Trigonal Sc2GaAl2N5 from first principles

Sc2GaAl2N5 was modelled from In2GaAl2N5 (R3m; itself made from InN by substitution) by replacing In by Sc.

How was it computed?
The geometry is from PBEsol (VASP, 520 eV cutoff) under symmetry constraints. Values from the machine-learned potential PET-OMAD-S follow a separate relaxation.

Computing times, on virtual CPUs of a shared server
Method | k-points | One run
PBEsol (VASP) | 11×11×11 | 2.8 min on 8 CPUs
PET-OMAD-S | n/a | under 1 s on 1 CPU
One run is the wall time to compute the 10-atom cell from scratch, at fixed geometry with those k-points, plus any analysis of its bands, orbitals and charges, which differs between methods.

What does the calculation predict?
Property | PBEsol | PET-OMAD-S
Band gap (eV) | 2.68 | n/a
Formation energy (eV/atom) | −1.320 | −1.323
Volume per atom (Å³) | 12.15 | 12.13
Bulk modulus (GPa) | n/a | 166
Harmonic-mean electron mass (m_e) | 1.297 | n/a
Harmonic-mean hole mass (m_e) | 0.72 | n/a

In PBEsol the gap is indirect; the valence edge is mainly N p.

What is known of its stability?
At 0 K, PET-OMAD-S finds no imaginary vibration in a supercell of 40 atoms.

Where are the atoms?
data_Sc2GaAl2N5
_symmetry_space_group_name_H-M 'R3m'
_symmetry_Int_Tables_number 160
_cell_length_a 3.236
_cell_length_b 3.236
_cell_length_c 40.188
_cell_angle_alpha 90
_cell_angle_beta 90
_cell_angle_gamma 120
loop_
_atom_site_label
_atom_site_fract_x
_atom_site_fract_y
_atom_site_fract_z
N1 0 0 0.9523
N2 0 0 0.5461
N3 0 0 0.1511
N4 0 0 0.7535
N5 0 0 0.3476
Al1 0 0 0.9995
Al2 0 0 0.1983
Ga1 0 0 0.8019
Sc1 0 0 0.5992
Sc2 0 0 0.4006

Sc has 4 N at 2.03 to 2.13 Å; Al has 4 N at 1.89 to 1.96 Å; Ga has 4 N at 1.95 to 1.97 Å.